Relaxed structures from a DFT study of H on N's site in InN (P63mc)

They can include metastable forms and reference structures, such as a clean host or a free molecule. Learned potentials proposed many of the starting structures, and made any amorphous part.

A periodic cell (HIn36N35, charge +2), relaxed in r2SCAN:
72
Lattice="10.6423 0 0 5.3212 9.2165 0 0 0 11.4437" pbc="T T T"
N 3.55 2.064 2.144
N 7.101 2.065 2.142
N 5.324 5.12 2.145
N 8.858 5.117 2.143
N 12.434 5.112 2.142
N 7.087 8.185 2.145
N 14.209 8.187 2.144
H 10.611 2.019 2.215
N 10.649 8.194 2.154
In 1.936 0.932 2.908
In 8.727 0.942 2.901
In 5.328 1.018 2.853
In 3.567 4.107 2.865
In 7.083 4.109 2.863
In 10.643 4.292 2.912
In 5.327 7.151 2.862
In 8.879 7.175 2.855
In 12.415 7.174 2.854
N 1.767 1.033 5.02
N 5.325 1.03 5.011
N 8.881 1.032 5.018
N 3.552 4.101 5.021
N 7.099 4.103 5.02
N 10.646 4.092 5.023
N 5.327 7.17 5.019
N 8.875 7.176 5.014
N 12.422 7.173 5.013
In 3.564 2.064 5.721
In 7.089 2.064 5.719
In 10.645 2.054 5.744
In 5.326 5.125 5.718
In 8.857 5.134 5.723
In 12.436 5.133 5.724
In 7.097 8.18 5.721
In 10.649 8.2 5.714
In 14.199 8.181 5.719
N 3.546 2.046 7.882
N 7.092 2.048 7.882
N 10.641 2.047 7.908
N 5.319 5.118 7.879
N 8.867 5.122 7.885
N 12.414 5.121 7.885
N 7.095 8.188 7.882
N 10.643 8.193 7.877
N 14.19 8.188 7.88
In 1.788 1.012 8.553
In 5.32 1.019 8.566
In 8.851 1.012 8.55
In 3.55 4.098 8.565
In 7.089 4.098 8.565
In 10.64 4.112 8.556
In 5.321 7.161 8.565
In 8.874 7.172 8.566
In 12.411 7.171 8.566
N 5.329 1.026 10.739
N 3.555 4.1 10.734
N 7.102 4.103 10.734
N 5.331 7.17 10.734
N 8.882 7.175 10.739
N 12.421 7.174 10.74
N 1.791 1.018 10.757
N 8.862 1.02 10.752
N 10.647 4.113 10.763
In 10.647 2.049 11.19
In 3.569 2.063 11.41
In 7.087 2.066 11.409
In 5.328 5.123 11.417
In 8.857 5.136 11.414
In 12.441 5.132 11.41
In 7.103 8.175 11.415
In 10.652 8.199 11.425
In 14.201 8.176 11.411

A periodic cell (HIn70N69, charge +2), relaxed in r2SCAN:
140
Lattice="10.6423 6.1444 -5.7219 3.5474 12.2887 5.7219 12.4161 -3.0722 5.7219" pbc="T T T"
N 8.888 5.122 -3.579
N 12.402 5.118 -3.577
H 10.62 8.172 -3.498
In 7.088 4.082 -2.88
In 10.644 4.076 -2.861
In 8.74 7.093 -2.831
In 12.565 7.082 -2.823
N 1.79 1.016 -0.695
N 7.105 4.103 -0.715
N 10.646 4.098 -0.7
N 14.185 4.103 -0.708
N 17.735 4.097 -0.705
N 8.883 7.176 -0.713
N 12.409 7.175 -0.709
N 15.955 7.173 -0.712
N 10.647 10.231 -0.708
N 14.192 10.24 -0.704
N 12.419 13.301 -0.711
In 10.643 2.045 -0.009
In 3.57 2.06 -0.035
In 7.101 2.052 -0.021
In 14.194 2.051 -0.016
In 5.331 5.125 -0.022
In 8.875 5.11 -0.002
In 12.415 5.108 0.002
In 15.96 5.126 -0.021
In 19.492 5.132 -0.032
In 7.088 8.202 -0.001
In 10.645 8.194 0.012
In 14.202 8.205 0.006
In 17.73 8.199 -0.015
In 8.857 11.269 0.003
In 12.436 11.268 0.007
In 15.969 11.266 -0.005
In 14.193 14.326 -0.014
N 3.54 2.062 2.141
N 7.093 2.058 2.149
N 17.75 2.054 2.15
N 1.784 5.106 2.141
N 5.321 5.12 2.146
N 15.967 5.13 2.149
N 19.522 5.134 2.143
N 21.275 8.181 2.143
N 5.311 -1.019 2.158
N 10.639 2.058 2.165
N 14.197 2.059 2.159
N 8.868 5.127 2.157
N 12.416 5.129 2.161
N 7.101 8.188 2.157
N 10.643 8.193 2.162
N 14.185 8.194 2.164
N 17.735 8.194 2.155
N 8.876 11.261 2.162
N 12.416 11.26 2.165
N 15.958 11.261 2.163
N 19.501 11.259 2.158
N 10.655 14.335 2.15
N 14.191 14.334 2.156
N 17.728 14.331 2.157
In 5.343 1.024 2.844
In 8.864 1.029 2.84
In 12.419 1.048 2.819
In 15.972 1.029 2.834
In 7.096 4.103 2.848
In 14.194 4.108 2.845
In 17.721 4.097 2.842
In 5.327 7.166 2.848
In 21.272 10.26 2.847
In 8.882 13.311 2.844
In 19.505 13.309 2.85
In 17.749 16.364 2.847
In 3.566 4.106 2.86
In 10.64 4.107 2.851
In 8.87 7.169 2.861
In 12.416 7.172 2.864
In 15.961 7.174 2.853
In 19.493 7.178 2.86
In 23.058 7.346 2.901
In 7.103 10.234 2.851
In 10.645 10.24 2.864
In 14.191 10.24 2.865
In 17.728 10.241 2.857
In 12.422 13.308 2.855
In 15.961 13.304 2.858
N 10.632 -2.057 5.029
N 8.863 1.027 5.013
N 12.418 1.038 5.032
N 15.972 1.027 5.007
N 7.094 4.096 5.015
N 10.643 4.099 5.02
N 14.192 4.099 5.016
N 17.749 4.099 5.008
N 5.323 7.164 5.015
N 8.87 7.167 5.024
N 12.416 7.168 5.028
N 15.965 7.168 5.021
N 19.515 7.168 5.02
N 3.55 10.231 5.013
N 7.1 10.236 5.02
N 10.644 10.237 5.028
N 14.194 10.241 5.036
N 17.739 10.24 5.031
N 21.29 10.232 5.014
N 8.875 13.311 5.016
N 12.42 13.312 5.023
N 15.966 13.311 5.031
N 19.513 13.313 5.021
N 23.059 13.307 5.017
In 12.418 -1.026 5.458
In 10.622 2.06 5.69
In 14.213 2.06 5.688
In 8.863 5.122 5.71
In 12.417 5.122 5.71
In 15.97 5.122 5.701
In 7.094 8.185 5.709
In 10.641 8.191 5.718
In 14.19 8.189 5.711
In 17.735 8.192 5.711
In 5.324 11.24 5.691
In 8.871 11.263 5.709
In 12.415 11.265 5.712
In 15.967 11.265 5.724
In 19.516 11.266 5.705
In 23.063 11.258 5.702
In 21.286 14.337 5.7
In 24.835 14.312 5.69
N 12.416 5.107 7.88
N 15.971 5.112 7.87
N 10.637 8.188 7.887
N 14.187 8.181 7.886
N 17.743 8.183 7.884
N 12.407 11.267 7.887
N 15.965 11.265 7.916
N 19.525 11.266 7.88
In 14.17 10.227 8.54
In 17.761 10.23 8.538
In 14.202 4.114 8.567
In 12.408 7.16 8.567
In 15.966 7.16 8.562
In 10.633 10.236 8.566

A periodic cell (HIn36N35, charge +2), relaxed in HSE06:
72
Lattice="10.6423 0 0 5.3212 9.2165 0 0 0 11.4437" pbc="T T T"
N 3.54 2.058 2.147
N 7.11 2.059 2.146
N 8.864 5.112 2.146
N 12.424 5.108 2.145
N 7.086 8.193 2.147
N 14.208 8.197 2.147
H 10.609 2.015 2.232
N 5.323 5.12 2.153
N 10.647 8.194 2.155
In 5.327 1.023 2.847
In 8.874 7.173 2.85
In 12.419 7.173 2.848
In 1.928 0.934 2.914
In 8.742 0.95 2.906
In 3.561 4.104 2.865
In 7.085 4.106 2.864
In 10.642 4.284 2.918
In 5.325 7.155 2.862
N 1.772 1.031 5.022
N 5.326 1.029 5.007
N 8.879 1.031 5.021
N 3.553 4.101 5.021
N 7.1 4.102 5.021
N 10.646 4.097 5.025
N 5.328 7.171 5.019
N 8.875 7.174 5.01
N 12.422 7.173 5.008
In 3.568 2.065 5.723
In 7.087 2.065 5.723
In 10.646 2.053 5.729
In 5.326 5.125 5.72
In 8.855 5.134 5.727
In 12.44 5.134 5.726
In 7.097 8.178 5.723
In 10.649 8.199 5.713
In 14.199 8.179 5.72
N 3.551 2.048 7.882
N 7.09 2.05 7.882
N 10.642 2.048 7.902
N 5.32 5.119 7.881
N 8.864 5.124 7.886
N 12.418 5.123 7.885
N 7.096 8.185 7.881
N 10.642 8.192 7.876
N 14.19 8.185 7.879
In 1.793 1.01 8.541
In 8.848 1.01 8.54
In 10.641 4.118 8.545
In 5.321 1.018 8.568
In 3.551 4.098 8.568
In 7.089 4.099 8.57
In 5.321 7.162 8.568
In 8.874 7.172 8.57
In 12.411 7.172 8.568
N 1.789 1.021 10.746
N 5.328 1.028 10.742
N 8.865 1.022 10.743
N 3.555 4.1 10.739
N 7.101 4.102 10.74
N 5.329 7.171 10.739
N 8.879 7.174 10.743
N 12.422 7.173 10.742
N 10.648 4.11 10.752
In 10.647 2.05 11.163
In 3.566 2.062 11.411
In 7.09 2.063 11.411
In 5.327 5.124 11.424
In 8.86 5.133 11.415
In 12.437 5.131 11.411
In 7.101 8.18 11.414
In 10.651 8.199 11.424
In 14.2 8.181 11.412

A periodic cell (HIn36N35, charge +1, net moment 1 μB), relaxed in HSE06:
72
Lattice="10.6423 0 0 5.3212 9.2165 0 0 0 11.4437" pbc="T T T"
N 3.541 2.062 2.147
N 7.105 2.064 2.146
N 8.865 5.112 2.145
N 12.418 5.108 2.147
N 7.085 8.191 2.146
N 14.205 8.197 2.149
H 10.635 2.055 2.214
N 5.32 5.122 2.153
N 10.645 8.197 2.156
In 5.323 1.024 2.849
In 8.874 7.168 2.849
In 12.413 7.169 2.849
In 1.924 0.935 2.904
In 8.718 0.941 2.913
In 3.558 4.108 2.865
In 7.086 4.111 2.862
In 10.638 4.257 2.911
In 5.324 7.155 2.863
N 1.773 1.03 5.015
N 5.327 1.029 5.009
N 8.877 1.03 5.022
N 3.551 4.103 5.021
N 7.1 4.103 5.021
N 10.646 4.095 5.024
N 5.325 7.171 5.02
N 8.875 7.173 5.01
N 12.421 7.173 5.009
In 3.566 2.065 5.721
In 7.086 2.067 5.725
In 10.649 2.053 5.729
In 5.326 5.125 5.72
In 8.858 5.133 5.726
In 12.435 5.133 5.726
In 7.098 8.178 5.72
In 10.649 8.198 5.714
In 14.198 8.178 5.723
N 3.553 2.05 7.88
N 10.646 2.045 7.901
N 7.092 2.051 7.884
N 5.321 5.12 7.881
N 8.866 5.123 7.886
N 12.419 5.123 7.886
N 7.097 8.186 7.879
N 10.645 8.193 7.877
N 14.19 8.187 7.882
In 1.796 1.009 8.544
In 8.851 1.012 8.542
In 10.642 4.115 8.544
In 5.322 1.018 8.568
In 3.552 4.098 8.569
In 7.09 4.1 8.57
In 5.322 7.162 8.568
In 8.875 7.171 8.569
In 12.411 7.171 8.571
N 1.791 1.018 10.748
N 5.328 1.027 10.741
N 8.866 1.022 10.745
N 3.552 4.1 10.739
N 7.098 4.102 10.739
N 10.646 4.103 10.748
N 5.327 7.172 10.738
N 8.878 7.173 10.741
N 12.421 7.172 10.744
In 10.651 2.044 11.179
In 3.567 2.062 11.412
In 7.09 2.064 11.41
In 5.326 5.125 11.424
In 8.861 5.131 11.415
In 12.434 5.129 11.413
In 7.101 8.177 11.417
In 10.649 8.198 11.425
In 14.199 8.182 11.414

A periodic cell (HIn36N35, charge +2), relaxed in DD-RSH-CAM:
72
Lattice="10.6423 0 0 5.3212 9.2165 0 0 0 11.4437" pbc="T T T"
N 3.541 2.059 2.147
N 7.108 2.06 2.146
N 8.863 5.113 2.146
N 12.425 5.108 2.145
N 7.086 8.191 2.147
N 14.208 8.196 2.147
H 10.611 2.017 2.229
N 5.322 5.119 2.154
N 10.647 8.194 2.156
In 5.327 1.023 2.847
In 8.874 7.172 2.849
In 12.419 7.173 2.847
In 1.929 0.933 2.914
In 8.739 0.948 2.907
In 3.561 4.104 2.865
In 7.086 4.106 2.864
In 10.642 4.286 2.919
In 5.326 7.155 2.862
N 1.773 1.03 5.024
N 5.327 1.029 5.008
N 8.878 1.03 5.023
N 3.553 4.101 5.021
N 7.1 4.102 5.022
N 10.646 4.098 5.028
N 5.328 7.17 5.02
N 8.875 7.174 5.011
N 12.422 7.173 5.008
In 3.568 2.065 5.723
In 7.087 2.065 5.722
In 10.646 2.054 5.729
In 5.326 5.125 5.72
In 8.855 5.135 5.727
In 12.44 5.134 5.726
In 7.098 8.177 5.722
In 10.649 8.199 5.713
In 14.199 8.179 5.72
N 3.551 2.049 7.882
N 7.089 2.05 7.883
N 10.642 2.047 7.902
N 5.32 5.118 7.882
N 8.863 5.124 7.886
N 12.419 5.123 7.885
N 7.095 8.184 7.881
N 10.642 8.192 7.877
N 14.19 8.184 7.879
In 1.794 1.01 8.54
In 8.847 1.01 8.538
In 10.641 4.119 8.543
In 5.321 1.018 8.568
In 3.551 4.098 8.568
In 7.089 4.098 8.57
In 5.321 7.162 8.568
In 8.874 7.172 8.57
In 12.411 7.172 8.569
N 1.79 1.02 10.744
N 5.329 1.028 10.742
N 8.864 1.021 10.741
N 3.555 4.1 10.739
N 7.101 4.102 10.741
N 5.329 7.171 10.739
N 8.879 7.175 10.743
N 12.423 7.174 10.742
N 10.648 4.112 10.75
In 10.647 2.05 11.159
In 3.565 2.062 11.411
In 7.091 2.063 11.411
In 5.327 5.125 11.424
In 8.861 5.133 11.415
In 12.437 5.131 11.411
In 7.1 8.181 11.414
In 10.651 8.199 11.424
In 14.2 8.181 11.412

A periodic cell (HIn36N35, charge +1, net moment 1 μB), relaxed in DD-RSH-CAM:
72
Lattice="10.6423 0 0 5.3212 9.2165 0 0 0 11.4437" pbc="T T T"
N 3.542 2.062 2.147
N 7.104 2.064 2.146
N 8.864 5.112 2.145
N 12.419 5.109 2.147
N 7.085 8.191 2.147
N 14.205 8.195 2.148
H 10.635 2.053 2.211
N 5.321 5.122 2.154
N 10.645 8.196 2.157
In 5.323 1.024 2.849
In 8.874 7.168 2.849
In 12.413 7.169 2.848
In 1.927 0.934 2.906
In 8.716 0.939 2.914
In 3.558 4.107 2.864
In 7.086 4.11 2.862
In 10.639 4.262 2.912
In 5.324 7.156 2.863
N 1.774 1.029 5.018
N 5.327 1.029 5.009
N 8.876 1.03 5.025
N 3.551 4.103 5.022
N 7.1 4.103 5.021
N 10.646 4.096 5.026
N 5.325 7.171 5.021
N 8.875 7.173 5.01
N 12.421 7.173 5.009
In 3.567 2.065 5.721
In 7.086 2.067 5.725
In 10.649 2.053 5.729
In 5.326 5.125 5.719
In 8.857 5.133 5.726
In 12.436 5.133 5.726
In 7.098 8.177 5.721
In 10.649 8.198 5.714
In 14.198 8.178 5.723
N 3.553 2.05 7.88
N 10.645 2.045 7.902
N 7.091 2.051 7.884
N 5.321 5.12 7.881
N 8.865 5.123 7.886
N 12.42 5.123 7.886
N 7.097 8.185 7.88
N 10.644 8.193 7.878
N 14.19 8.186 7.882
In 1.796 1.009 8.543
In 8.849 1.011 8.54
In 10.642 4.116 8.542
In 5.322 1.018 8.569
In 3.552 4.098 8.569
In 7.09 4.1 8.57
In 5.322 7.162 8.568
In 8.875 7.171 8.569
In 12.411 7.171 8.571
N 1.792 1.018 10.746
N 5.328 1.027 10.742
N 8.865 1.022 10.742
N 3.553 4.1 10.74
N 7.099 4.102 10.74
N 10.646 4.106 10.746
N 5.327 7.172 10.739
N 8.878 7.173 10.742
N 12.421 7.173 10.745
In 10.65 2.046 11.172
In 3.567 2.062 11.411
In 7.09 2.063 11.41
In 5.326 5.125 11.424
In 8.861 5.131 11.415
In 12.434 5.129 11.412
In 7.101 8.178 11.417
In 10.649 8.198 11.425
In 14.199 8.182 11.414
